Relaxed structures: Sr4SSe3

One point defect at a time was put into Sr4SSe3: S vacancy; Sr vacancy (next to 1 S and 5 Se); Sr vacancy (next to 2 S and 4 Se). The perfect cell has 32 atoms. Its lattice was held, and the atoms relaxed.

A neutral S vacancy in Sr4SSe3 (P2/c), 32-atom cell, relaxed in r2SCAN:
31
Lattice="5.0762 0 7.1767 0 8.7938 0 -10.1529 0 7.1768" pbc="T T T"
Se -0.635 1.106 1.794
Se -0.635 5.49 1.794
Sr -3.176 1.13 3.558
Sr 0.674 3.331 3.593
Sr -3.227 5.467 3.595
Sr 0.639 7.662 3.616
Se -5.71 1.105 5.379
Se 1.903 1.105 5.386
Se -1.904 3.305 5.383
S -5.709 5.49 5.375
S 1.901 5.49 5.39
Se -1.904 7.688 5.383
Sr -4.446 7.662 7.149
Sr -8.255 1.116 7.193
Sr -0.631 1.13 7.207
Sr -4.481 3.331 7.172
Sr 3.12 3.33 7.185
Sr -8.198 5.475 7.156
Sr -0.58 5.467 7.17
Sr 3.164 7.662 7.154
Se -3.172 1.106 8.971
S 0.634 3.308 8.971
Se -3.172 5.49 8.971
Se -6.98 7.688 8.971
Se 0.634 7.689 8.971
Sr -5.705 1.116 10.749
Sr -1.851 3.33 10.756
Sr -5.763 5.475 10.786
Sr -1.895 7.662 10.787
Se -4.442 3.304 12.559
Se -4.442 7.685 12.559

A neutral S vacancy in Sr4SSe3 (P2/c), 32-atom cell, relaxed in PBEsol:
31
Lattice="5.0137 0 7.0878 0 8.6857 0 -10.0278 0 7.0879" pbc="T T T"
Se -0.626 1.092 1.772
Se -0.626 5.422 1.771
Sr -3.139 1.117 3.513
Sr -3.189 5.4 3.549
Sr 0.664 3.291 3.551
Sr 0.632 7.567 3.573
Se -5.641 1.091 5.314
Se 1.88 1.091 5.318
Se -1.88 3.263 5.316
S -5.639 5.423 5.309
S 1.878 5.423 5.322
Se -1.88 7.594 5.316
Sr -8.154 1.101 7.103
Sr -0.622 1.117 7.119
Sr -4.424 3.291 7.08
Sr 3.079 3.289 7.097
Sr -8.096 5.409 7.064
Sr -0.572 5.4 7.082
Sr -4.392 7.567 7.059
Sr 3.123 7.567 7.066
Se -3.134 1.092 8.86
S 0.627 3.267 8.86
Se -3.135 5.422 8.861
Se -6.894 7.594 8.86
Se 0.627 7.595 8.86
Sr -5.634 1.101 10.617
Sr -1.826 3.289 10.623
Sr -5.693 5.409 10.655
Sr -1.87 7.567 10.654
Se -4.387 3.262 12.404
Se -4.387 7.592 12.404

A neutral Sr vacancy (next to 1 S and 5 Se) in Sr4SSe3 (P2/c), 32-atom cell, spin-polarized, relaxed in r2SCAN:
31
Lattice="5.0762 0 7.1767 0 8.7938 0 -10.1529 0 7.1768" pbc="T T T"
Se -0.678 1.094 1.812
Se -0.643 5.485 1.795
Sr 0.73 3.314 3.53
Sr -3.179 1.137 3.553
Sr -3.235 5.456 3.598
Sr 0.653 7.665 3.589
Se -5.641 1.101 5.325
Se 1.897 1.1 5.381
Se -1.904 3.299 5.375
S -5.714 5.483 5.382
S 1.891 5.489 5.394
Se -1.907 7.69 5.374
Sr -4.484 7.674 7.147
Sr 3.186 7.666 7.142
Sr -0.636 1.135 7.202
Sr -4.559 3.309 7.205
Sr 3.137 3.319 7.174
Sr -8.18 5.426 7.196
Sr -0.579 5.459 7.16
Se -3.175 1.101 8.968
S 0.632 3.306 8.963
Se -3.161 5.495 8.966
Se -6.962 7.651 9.002
Se 0.633 7.687 8.967
S -6.909 3.427 9.074
Sr -5.739 1.156 10.708
Sr -1.863 3.313 10.781
Sr -5.763 5.475 10.786
Sr -1.908 7.676 10.821
Se -4.46 3.331 12.541
Se -4.46 7.65 12.539

A neutral Sr vacancy (next to 1 S and 5 Se) in Sr4SSe3 (P2/c), 32-atom cell, spin-polarized, relaxed in PBEsol:
31
Lattice="5.0137 0 7.0878 0 8.6857 0 -10.0278 0 7.0879" pbc="T T T"
Se -0.667 1.08 1.787
Se -0.636 5.419 1.772
Sr -3.137 1.122 3.505
Sr 0.718 3.271 3.485
Sr 0.644 7.573 3.542
Sr -3.198 5.387 3.553
Se -5.576 1.086 5.263
Se 1.872 1.086 5.314
Se -1.881 3.259 5.311
S -5.644 5.416 5.315
S 1.866 5.422 5.327
Se -1.883 7.593 5.31
Sr -0.627 1.121 7.114
Sr -4.503 3.269 7.113
Sr 3.1 3.275 7.086
Sr -8.081 5.362 7.102
Sr -0.568 5.39 7.07
Sr -4.43 7.578 7.057
Sr 3.148 7.575 7.054
Se -3.136 1.086 8.857
S 0.622 3.266 8.852
Se -3.121 5.427 8.853
Se -6.876 7.561 8.887
Se 0.623 7.591 8.856
S -6.822 3.386 8.961
Sr -5.667 1.14 10.578
Sr -1.84 3.272 10.649
Sr -5.691 5.412 10.66
Sr -1.885 7.581 10.69
Se -4.402 3.283 12.387
Se -4.403 7.565 12.386

A neutral Sr vacancy (next to 2 S and 4 Se) in Sr4SSe3 (P2/c), 32-atom cell, spin-polarized, relaxed in r2SCAN:
31
Lattice="5.0762 0 7.1767 0 8.7938 0 -10.1529 0 7.1768" pbc="T T T"
Se -0.665 1.064 1.773
Se -0.661 5.514 1.781
Sr -3.164 1.141 3.556
Sr -3.213 5.451 3.589
Sr 0.653 7.62 3.647
Se -5.714 1.099 5.374
Se 1.92 1.064 5.423
Se -1.958 3.294 5.409
S -5.714 5.492 5.369
Se -1.911 7.685 5.383
S 1.968 5.605 5.493
Sr -0.543 5.448 7.123
Sr -4.453 7.653 7.147
Sr -0.618 1.139 7.18
Sr -4.488 3.334 7.172
Sr 3.095 3.351 7.161
Sr -8.201 5.428 7.208
Sr 3.173 7.665 7.158
Sr -8.245 1.172 7.251
S -6.843 3.303 8.863
Se -3.17 1.098 8.967
S 0.628 3.303 8.968
Se -3.167 5.493 8.966
Se -6.985 7.687 8.971
Se 0.621 7.691 8.982
Sr -5.766 1.169 10.72
Sr -1.853 3.333 10.751
Sr -5.848 5.422 10.779
Sr -1.91 7.655 10.797
Se -4.446 3.302 12.556
Se -4.44 7.696 12.562

A neutral Sr vacancy (next to 2 S and 4 Se) in Sr4SSe3 (P2/c), 32-atom cell, spin-polarized, relaxed in PBEsol (doubtful):
31
Lattice="5.0137 0 7.0878 0 8.6857 0 -10.0278 0 7.0879" pbc="T T T"
Se -0.654 1.049 1.75
Se -0.648 5.445 1.758
Sr -3.121 1.133 3.512
Sr -3.171 5.38 3.545
Sr 0.643 7.53 3.598
Se -5.646 1.082 5.307
Se -1.938 3.256 5.346
S -5.646 5.426 5.302
Se -1.888 7.593 5.316
Se 1.896 1.052 5.351
S 1.945 5.535 5.424
Sr -0.54 5.377 7.034
Sr -0.613 1.132 7.089
Sr -4.429 3.293 7.079
Sr 3.06 3.306 7.079
Sr -8.1 5.361 7.118
Sr -4.399 7.558 7.056
Sr 3.136 7.575 7.075
Sr -8.145 1.158 7.163
S -6.759 3.262 8.755
Se -3.132 1.081 8.859
S 0.62 3.263 8.857
Se -3.131 5.427 8.859
Se -6.899 7.592 8.859
Se 0.612 7.598 8.869
Sr -5.697 1.154 10.587
Sr -1.827 3.292 10.618
Sr -5.776 5.354 10.643
Sr -1.885 7.56 10.664
Se -4.391 3.259 12.399
Se -4.385 7.601 12.403
